Relaxed structures: TiMoTaC3

Hydrostatic pressure was applied to TiMoTaC3. The atoms and the lattice relaxed at each pressure.

TiMoTaC3 (P3m1), unstable to distortion according to a learned potential, relaxed in vdW-DF3-opt2 (Quantum ESPRESSO):
{"group": "P3m1", "cell": {"a": 3.095, "c": 7.572}, "sites": [["C", "1a", 0, 0, 0.5023], ["C", "1b", "1/3", "2/3", 0.1695], ["C", "1c", "2/3", "1/3", 0.8291], ["Mo", "1c", "2/3", "1/3", 0.3373], ["Ta", "1a", 0, 0, 0.9995], ["Ti", "1b", "1/3", "2/3", 0.6622]]}

TiMoTaC3 (P3m1), unstable to distortion according to a learned potential, relaxed in HSE06 (VASP):
{"group": "P3m1", "cell": {"a": 3.08, "c": 7.556}, "sites": [["C", "1a", 0, 0, 0.5029], ["C", "1b", "1/3", "2/3", 0.1692], ["C", "1c", "2/3", "1/3", 0.8292], ["Mo", "1c", "2/3", "1/3", 0.3364], ["Ta", "1a", 0, 0, 0.0007], ["Ti", "1b", "1/3", "2/3", 0.6616]]}

TiMoTaC3 (P3m1), at 4 GPa, relaxed in r2SCAN (VASP):
{"group": "P3m1", "cell": {"a": 3.092, "c": 7.561}, "sites": [["C", "1a", 0, 0, 0.5023], ["C", "1b", "1/3", "2/3", 0.1688], ["C", "1c", "2/3", "1/3", 0.83], ["Mo", "1c", "2/3", "1/3", 0.3371], ["Ta", "1a", 0, 0, 0], ["Ti", "1b", "1/3", "2/3", 0.6618]]}

TiMoTaC3 (P3m1), at 4 GPa, relaxed in PBEsol (GPAW):
{"group": "P3m1", "cell": {"a": 3.07, "c": 7.512}, "sites": [["C", "1a", 0, 0, 0.502], ["C", "1b", "1/3", "2/3", 0.1703], ["C", "1c", "2/3", "1/3", 0.8286], ["Mo", "1c", "2/3", "1/3", 0.3373], ["Ta", "1a", 0, 0, 0.9995], ["Ti", "1b", "1/3", "2/3", 0.6622]]}

TiMoTaC3 (P3m1), at 4 GPa, relaxed in vdW-DF3-opt2 (Quantum ESPRESSO):
{"group": "P3m1", "cell": {"a": 3.082, "c": 7.54}, "sites": [["C", "1a", 0, 0, 0.5026], ["C", "1b", "1/3", "2/3", 0.1697], ["C", "1c", "2/3", "1/3", 0.8287], ["Mo", "1c", "2/3", "1/3", 0.3374], ["Ta", "1a", 0, 0, 0.9994], ["Ti", "1b", "1/3", "2/3", 0.6622]]}

TiMoTaC3 (P3m1), at 4 GPa, relaxed in HSE06 (VASP):
{"group": "P3m1", "cell": {"a": 3.068, "c": 7.529}, "sites": [["C", "1a", 0, 0, 0.503], ["C", "1b", "1/3", "2/3", 0.1694], ["C", "1c", "2/3", "1/3", 0.8288], ["Mo", "1c", "2/3", "1/3", 0.3366], ["Ta", "1a", 0, 0, 0.0004], ["Ti", "1b", "1/3", "2/3", 0.6618]]}

TiMoTaC3 (P3m1), at 8 GPa, relaxed in r2SCAN (VASP):
{"group": "P3m1", "cell": {"a": 3.08, "c": 7.531}, "sites": [["C", "1a", 0, 0, 0.5026], ["C", "1b", "1/3", "2/3", 0.169], ["C", "1c", "2/3", "1/3", 0.8296], ["Mo", "1c", "2/3", "1/3", 0.3372], ["Ta", "1a", 0, 0, 0.9999], ["Ti", "1b", "1/3", "2/3", 0.6619]]}

TiMoTaC3 (P3m1), at 8 GPa, relaxed in PBEsol (GPAW):
{"group": "P3m1", "cell": {"a": 3.059, "c": 7.483}, "sites": [["C", "1a", 0, 0, 0.5022], ["C", "1b", "1/3", "2/3", 0.1704], ["C", "1c", "2/3", "1/3", 0.8282], ["Mo", "1c", "2/3", "1/3", 0.3374], ["Ta", "1a", 0, 0, 0.9994], ["Ti", "1b", "1/3", "2/3", 0.6623]]}

TiMoTaC3 (P3m1), at 8 GPa, relaxed in vdW-DF3-opt2 (Quantum ESPRESSO):
{"group": "P3m1", "cell": {"a": 3.07, "c": 7.51}, "sites": [["C", "1a", 0, 0, 0.5029], ["C", "1b", "1/3", "2/3", 0.1698], ["C", "1c", "2/3", "1/3", 0.8283], ["Mo", "1c", "2/3", "1/3", 0.3375], ["Ta", "1a", 0, 0, 0.9992], ["Ti", "1b", "1/3", "2/3", 0.6623]]}

TiMoTaC3 (P3m1), at 8 GPa, relaxed in HSE06 (VASP):
{"group": "P3m1", "cell": {"a": 3.057, "c": 7.498}, "sites": [["C", "1a", 0, 0, 0.5032], ["C", "1b", "1/3", "2/3", 0.1696], ["C", "1c", "2/3", "1/3", 0.8284], ["Mo", "1c", "2/3", "1/3", 0.3367], ["Ta", "1a", 0, 0, 0.0003], ["Ti", "1b", "1/3", "2/3", 0.6618]]}

TiMoTaC3 (P3m1), at 12 GPa, relaxed in r2SCAN (VASP):
{"group": "P3m1", "cell": {"a": 3.068, "c": 7.503}, "sites": [["C", "1a", 0, 0, 0.5028], ["C", "1b", "1/3", "2/3", 0.1691], ["C", "1c", "2/3", "1/3", 0.8292], ["Mo", "1c", "2/3", "1/3", 0.3372], ["Ta", "1a", 0, 0, 0.9997], ["Ti", "1b", "1/3", "2/3", 0.662]]}

TiMoTaC3 (P3m1), at 12 GPa, relaxed in PBEsol (GPAW):
{"group": "P3m1", "cell": {"a": 3.047, "c": 7.455}, "sites": [["C", "1a", 0, 0, 0.5025], ["C", "1b", "1/3", "2/3", 0.1705], ["C", "1c", "2/3", "1/3", 0.8279], ["Mo", "1c", "2/3", "1/3", 0.3375], ["Ta", "1a", 0, 0, 0.9992], ["Ti", "1b", "1/3", "2/3", 0.6623]]}

TiMoTaC3 (P3m1), at 12 GPa, relaxed in vdW-DF3-opt2 (Quantum ESPRESSO):
{"group": "P3m1", "cell": {"a": 3.058, "c": 7.482}, "sites": [["C", "1a", 0, 0, 0.5031], ["C", "1b", "1/3", "2/3", 0.1699], ["C", "1c", "2/3", "1/3", 0.8279], ["Mo", "1c", "2/3", "1/3", 0.3376], ["Ta", "1a", 0, 0, 0.9991], ["Ti", "1b", "1/3", "2/3", 0.6624]]}

TiMoTaC3 (P3m1), at 12 GPa, relaxed in HSE06 (VASP):
{"group": "P3m1", "cell": {"a": 3.046, "c": 7.471}, "sites": [["C", "1a", 0, 0, 0.5034], ["C", "1b", "1/3", "2/3", 0.1697], ["C", "1c", "2/3", "1/3", 0.8281], ["Mo", "1c", "2/3", "1/3", 0.3369], ["Ta", "1a", 0, 0, 0.0001], ["Ti", "1b", "1/3", "2/3", 0.6619]]}

TiMoTaC3 (P3m1), at 16 GPa, relaxed in r2SCAN (VASP):
{"group": "P3m1", "cell": {"a": 3.057, "c": 7.476}, "sites": [["C", "1a", 0, 0, 0.503], ["C", "1b", "1/3", "2/3", 0.1692], ["C", "1c", "2/3", "1/3", 0.8288], ["Mo", "1c", "2/3", "1/3", 0.3373], ["Ta", "1a", 0, 0, 0.9996], ["Ti", "1b", "1/3", "2/3", 0.662]]}

TiMoTaC3 (P3m1), at 16 GPa, relaxed in PBEsol (GPAW):
{"group": "P3m1", "cell": {"a": 3.036, "c": 7.429}, "sites": [["C", "1a", 0, 0, 0.5027], ["C", "1b", "1/3", "2/3", 0.1706], ["C", "1c", "2/3", "1/3", 0.8275], ["Mo", "1c", "2/3", "1/3", 0.3376], ["Ta", "1a", 0, 0, 0.9991], ["Ti", "1b", "1/3", "2/3", 0.6624]]}

TiMoTaC3 (P3m1), at 16 GPa, relaxed in vdW-DF3-opt2 (Quantum ESPRESSO):
{"group": "P3m1", "cell": {"a": 3.047, "c": 7.455}, "sites": [["C", "1a", 0, 0, 0.5034], ["C", "1b", "1/3", "2/3", 0.17], ["C", "1c", "2/3", "1/3", 0.8276], ["Mo", "1c", "2/3", "1/3", 0.3377], ["Ta", "1a", 0, 0, 0.9989], ["Ti", "1b", "1/3", "2/3", 0.6624]]}

TiMoTaC3 (P3m1), at 16 GPa, relaxed in HSE06 (VASP):
{"group": "P3m1", "cell": {"a": 3.035, "c": 7.445}, "sites": [["C", "1a", 0, 0, 0.5035], ["C", "1b", "1/3", "2/3", 0.1698], ["C", "1c", "2/3", "1/3", 0.8277], ["Mo", "1c", "2/3", "1/3", 0.337], ["Ta", "1a", 0, 0, 0.9999], ["Ti", "1b", "1/3", "2/3", 0.662]]}
